Relaxed structures: SiC

In SiC, every Si atom was replaced by Ti or Sn. Each began in the structure of SiC, and the atoms and the lattice relaxed within its symmetry.

TiC (P63mc), unstable to distortion according to a learned potential, relaxed in PBE:
{"group": "P6_3mc", "cell": {"a": 3.158, "c": 15.537}, "sites": [["C", "2a", 0, 0, 0.3116], ["C", "2b", "1/3", "2/3", 0.0005], ["C", "2b", "1/3", "2/3", 0.6514], ["Ti", "2a", 0, 0, 0.0621], ["Ti", "2b", "1/3", "2/3", 0.2209], ["Ti", "2b", "1/3", "2/3", 0.8767]]}

TiC (P63mc), unstable to distortion according to a learned potential, relaxed in r2SCAN:
{"group": "P6_3mc", "cell": {"a": 3.155, "c": 15.507}, "sites": [["C", "2a", 0, 0, 0.3125], ["C", "2b", "1/3", "2/3", 0.0002], ["C", "2b", "1/3", "2/3", 0.652], ["Ti", "2a", 0, 0, 0.0613], ["Ti", "2b", "1/3", "2/3", 0.2205], ["Ti", "2b", "1/3", "2/3", 0.8766]]}

SnC (P63mc), relaxed in PBE:
{"group": "P6_3mc", "cell": {"a": 3.595, "c": 17.626}, "sites": [["C", "2a", 0, 0, 0.3745], ["C", "2b", "1/3", "2/3", 0.0415], ["C", "2b", "1/3", "2/3", 0.708], ["Sn", "2a", 0, 0, 0.4997], ["Sn", "2b", "1/3", "2/3", 0.1664], ["Sn", "2b", "1/3", "2/3", 0.833]]}
